Relaxed structures: Ga2AsSb

In Ga2AsSb, every Ga atom was replaced by Al or In. Each began in the structure of Ga2AsSb, and the atoms and the lattice relaxed within its symmetry.

Ga2AsSb (Pmn21), relaxed in PBEsol (VASP):
{"group": "Pmn2_1", "cell": {"a": 4.167, "b": 8.356, "c": 5.866}, "sites": [["As", "2a", 0, 0.6157, 0.7508], ["Ga", "2a", 0, 0.3871, 0.0165], ["Ga", "2a", 0, 0.8602, 0.9819], ["Sb", "2a", 0, 0.131, 0.7508]]}

Ga2AsSb (Pmn21), relaxed in LDA (CP2K):
{"group": "Pmn2_1", "cell": {"a": 4.136, "b": 8.289, "c": 5.819}, "sites": [["As", "2a", 0, 0.6162, 0.7509], ["Ga", "2a", 0, 0.3867, 0.0161], ["Ga", "2a", 0, 0.8611, 0.9826], ["Sb", "2a", 0, 0.1311, 0.7504]]}

In2AsSb (Pmn21), relaxed in PBEsol (VASP):
{"group": "Pmn2_1", "cell": {"a": 4.461, "b": 8.948, "c": 6.281}, "sites": [["As", "2a", 0, 0.6161, 0.75], ["In", "2a", 0, 0.386, 0.0157], ["In", "2a", 0, 0.8615, 0.9829], ["Sb", "2a", 0, 0.1309, 0.7513]]}

Al2AsSb (Pmn21), held on the lattice of Ga2AsSb, relaxed in PBEsol (VASP):
{"group": "Pmn2_1", "cell": {"a": 4.167, "b": 8.356, "c": 5.866}, "sites": [["Al", "2a", 0, 0.3883, 0.0179], ["Al", "2a", 0, 0.8588, 0.9807], ["As", "2a", 0, 0.6143, 0.7492], ["Sb", "2a", 0, 0.132, 0.7521]]}
